Relaxed structures: Pt3Ag

In Pt3Ag, one Ag atom in 9 was replaced by Mg, Cu or Au. All runs used one cell of 36 atoms, in which the atoms and the lattice relaxed.

Pt3Ag (P-6m2), relaxed in r2SCAN:
{"group": "P-6m2", "cell": {"a": 2.759, "c": 9.519}, "sites": [["Ag", "1f", "2/3", "1/3", 0.5], ["Pt", "1a", 0, 0, 0], ["Pt", "2h", "1/3", "2/3", 0.2479]]}

Pt3Ag (P-6m2), relaxed in PBEsol:
{"group": "P-6m2", "cell": {"a": 2.746, "c": 9.406}, "sites": [["Ag", "1f", "2/3", "1/3", 0.5], ["Pt", "1a", 0, 0, 0], ["Pt", "2h", "1/3", "2/3", 0.248]]}

Pt3Ag (P-6m2), relaxed in HSE06:
{"group": "P-6m2", "cell": {"a": 2.749, "c": 9.542}, "sites": [["Ag", "1f", "2/3", "1/3", 0.5], ["Pt", "1a", 0, 0, 0], ["Pt", "2h", "1/3", "2/3", 0.2471]]}

Pt3Ag (P-6m2), relaxed in HISS:
{"group": "P-6m2", "cell": {"a": 2.74, "c": 9.534}, "sites": [["Ag", "1f", "2/3", "1/3", 0.5], ["Pt", "1a", 0, 0, 0], ["Pt", "2h", "1/3", "2/3", 0.2467]]}

Mg substituting for Ag in Pt3Ag (P-6m2), 1 in 9, relaxed in r2SCAN:
{"group": "P-6m2", "cell": {"a": 8.279, "c": 9.488}, "sites": [["Ag", "1d", "1/3", "2/3", 0.5], ["Ag", "1f", "2/3", "1/3", 0.5], ["Ag", "6m", 0.0001, 0.333, 0.5], ["Mg", "1b", 0, 0, 0.5], ["Pt", "3j", 0.1108, 0.2216, 0], ["Pt", "3j", 0.1109, 0.5555, 0], ["Pt", "3j", 0.4451, 0.2226, 0], ["Pt", "6n", 0.2205, 0.1102, 0.2528], ["Pt", "6n", 0.222, 0.4441, 0.2479], ["Pt", "6n", 0.5556, 0.1113, 0.2476]]}

Mg substituting for Ag in Pt3Ag (P-6m2), 1 in 9, relaxed in PBEsol:
{"group": "P-6m2", "cell": {"a": 8.24, "c": 9.388}, "sites": [["Ag", "1d", "1/3", "2/3", 0.5], ["Ag", "1f", "2/3", "1/3", 0.5], ["Ag", "6m", 0, 0.3329, 0.5], ["Mg", "1b", 0, 0, 0.5], ["Pt", "3j", 0.1109, 0.2217, 0], ["Pt", "3j", 0.111, 0.5555, 0], ["Pt", "3j", 0.4451, 0.2225, 0], ["Pt", "6n", 0.2208, 0.1104, 0.2517], ["Pt", "6n", 0.222, 0.4441, 0.2481], ["Pt", "6n", 0.5556, 0.1113, 0.2478]]}

Mg substituting for Ag in Pt3Ag (P-6m2), 1 in 9, relaxed in HSE06:
{"group": "P-6m2", "cell": {"a": 8.246, "c": 9.512}, "sites": [["Ag", "1d", "1/3", "2/3", 0.5], ["Ag", "1f", "2/3", "1/3", 0.5], ["Ag", "6m", 0.0001, 0.3328, 0.5], ["Mg", "1b", 0, 0, 0.5], ["Pt", "3j", 0.1109, 0.2218, 0], ["Pt", "3j", 0.111, 0.5555, 0], ["Pt", "3j", 0.4452, 0.2226, 0], ["Pt", "6n", 0.2203, 0.1102, 0.2521], ["Pt", "6n", 0.2221, 0.4441, 0.2473], ["Pt", "6n", 0.5556, 0.1113, 0.2471]]}

Mg substituting for Ag in Pt3Ag (P-6m2), 1 in 9, relaxed in HISS:
{"group": "P-6m2", "cell": {"a": 8.217, "c": 9.509}, "sites": [["Ag", "1d", "1/3", "2/3", 0.5], ["Ag", "1f", "2/3", "1/3", 0.5], ["Ag", "6m", 0.0001, 0.3329, 0.5], ["Mg", "1b", 0, 0, 0.5], ["Pt", "3j", 0.1109, 0.2218, 0], ["Pt", "3j", 0.1111, 0.5556, 0], ["Pt", "3j", 0.4454, 0.2227, 0], ["Pt", "6n", 0.2202, 0.1101, 0.2521], ["Pt", "6n", 0.2221, 0.4441, 0.2472], ["Pt", "6n", 0.5556, 0.1112, 0.2469]]}

Cu substituting for Ag in Pt3Ag (P-6m2), 1 in 9, relaxed in r2SCAN:
{"group": "P-6m2", "cell": {"a": 8.262, "c": 9.478}, "sites": [["Ag", "1d", "1/3", "2/3", 0.5], ["Ag", "1f", "2/3", "1/3", 0.5], ["Ag", "6m", 0.0003, 0.3301, 0.5], ["Cu", "1b", 0, 0, 0.5], ["Pt", "3j", 0.1108, 0.5554, 0], ["Pt", "3j", 0.1108, 0.2216, 0], ["Pt", "3j", 0.4436, 0.2218, 0], ["Pt", "6n", 0.2196, 0.1098, 0.2527], ["Pt", "6n", 0.2222, 0.4444, 0.2478], ["Pt", "6n", 0.5556, 0.1112, 0.2481]]}

Cu substituting for Ag in Pt3Ag (P-6m2), 1 in 9, relaxed in PBEsol:
{"group": "P-6m2", "cell": {"a": 8.224, "c": 9.369}, "sites": [["Ag", "1d", "1/3", "2/3", 0.5], ["Ag", "1f", "2/3", "1/3", 0.5], ["Ag", "6m", 0.0003, 0.3302, 0.5], ["Cu", "1b", 0, 0, 0.5], ["Pt", "3j", 0.1108, 0.5554, 0], ["Pt", "3j", 0.1108, 0.2216, 0], ["Pt", "3j", 0.4437, 0.2218, 0], ["Pt", "6n", 0.2197, 0.1099, 0.2524], ["Pt", "6n", 0.2222, 0.4444, 0.248], ["Pt", "6n", 0.5556, 0.1112, 0.2483]]}

Cu substituting for Ag in Pt3Ag (P-6m2), 1 in 9, relaxed in HSE06:
{"group": "P-6m2", "cell": {"a": 8.229, "c": 9.511}, "sites": [["Ag", "1d", "1/3", "2/3", 0.5], ["Ag", "1f", "2/3", "1/3", 0.5], ["Ag", "6m", 0.0002, 0.3301, 0.5], ["Cu", "1b", 0, 0, 0.5], ["Pt", "3j", 0.1109, 0.5554, 0], ["Pt", "3j", 0.1109, 0.2218, 0], ["Pt", "3j", 0.4439, 0.222, 0], ["Pt", "6n", 0.2198, 0.1099, 0.2514], ["Pt", "6n", 0.2222, 0.4443, 0.2472], ["Pt", "6n", 0.5556, 0.1112, 0.2474]]}

Cu substituting for Ag in Pt3Ag (P-6m2), 1 in 9, relaxed in HISS:
{"group": "P-6m2", "cell": {"a": 8.2, "c": 9.508}, "sites": [["Ag", "1d", "1/3", "2/3", 0.5], ["Ag", "1f", "2/3", "1/3", 0.5], ["Ag", "6m", 0.0002, 0.3301, 0.5], ["Cu", "1b", 0, 0, 0.5], ["Pt", "3j", 0.111, 0.5555, 0], ["Pt", "3j", 0.111, 0.222, 0], ["Pt", "3j", 0.444, 0.222, 0], ["Pt", "6n", 0.2197, 0.1099, 0.251], ["Pt", "6n", 0.2221, 0.4443, 0.2469], ["Pt", "6n", 0.5556, 0.1112, 0.2471]]}

Au substituting for Ag in Pt3Ag (P-6m2), 1 in 9, relaxed in r2SCAN:
{"group": "P-6m2", "cell": {"a": 8.283, "c": 9.514}, "sites": [["Ag", "1d", "1/3", "2/3", 0.5], ["Ag", "1f", "2/3", "1/3", 0.5], ["Ag", "6m", 0.0002, 0.3343, 0.5], ["Au", "1b", 0, 0, 0.5], ["Pt", "3j", 0.1109, 0.5555, 0], ["Pt", "3j", 0.1111, 0.2222, 0], ["Pt", "3j", 0.4435, 0.2217, 0], ["Pt", "6n", 0.2225, 0.445, 0.2474], ["Pt", "6n", 0.2225, 0.1113, 0.2476], ["Pt", "6n", 0.5556, 0.1113, 0.2477]]}

Au substituting for Ag in Pt3Ag (P-6m2), 1 in 9, relaxed in PBEsol:
{"group": "P-6m2", "cell": {"a": 8.244, "c": 9.402}, "sites": [["Ag", "1d", "1/3", "2/3", 0.5], ["Ag", "1f", "2/3", "1/3", 0.5], ["Ag", "6m", 0.0002, 0.3343, 0.5], ["Au", "1b", 0, 0, 0.5], ["Pt", "3j", 0.111, 0.5555, 0], ["Pt", "3j", 0.1111, 0.2222, 0], ["Pt", "3j", 0.4437, 0.2218, 0], ["Pt", "6n", 0.2225, 0.445, 0.2477], ["Pt", "6n", 0.2225, 0.1113, 0.2479], ["Pt", "6n", 0.5556, 0.1112, 0.2479]]}

Au substituting for Ag in Pt3Ag (P-6m2), 1 in 9, relaxed in HSE06:
{"group": "P-6m2", "cell": {"a": 8.251, "c": 9.539}, "sites": [["Ag", "1d", "1/3", "2/3", 0.5], ["Ag", "1f", "2/3", "1/3", 0.5], ["Ag", "6m", 0.0002, 0.3341, 0.5], ["Au", "1b", 0, 0, 0.5], ["Pt", "3j", 0.1109, 0.5554, 0], ["Pt", "3j", 0.1111, 0.2222, 0], ["Pt", "3j", 0.4433, 0.2217, 0], ["Pt", "6n", 0.2225, 0.445, 0.2467], ["Pt", "6n", 0.2225, 0.1112, 0.2471], ["Pt", "6n", 0.5557, 0.1113, 0.2471]]}

Au substituting for Ag in Pt3Ag (P-6m2), 1 in 9, relaxed in HISS:
{"group": "P-6m2", "cell": {"a": 8.224, "c": 9.531}, "sites": [["Ag", "1d", "1/3", "2/3", 0.5], ["Ag", "1f", "2/3", "1/3", 0.5], ["Ag", "6m", 0.0001, 0.3341, 0.5], ["Au", "1b", 0, 0, 0.5], ["Pt", "3j", 0.1108, 0.5554, 0], ["Pt", "3j", 0.1111, 0.2222, 0], ["Pt", "3j", 0.4431, 0.2216, 0], ["Pt", "6n", 0.2225, 0.445, 0.2463], ["Pt", "6n", 0.2226, 0.1113, 0.2467], ["Pt", "6n", 0.5557, 0.1113, 0.2467]]}
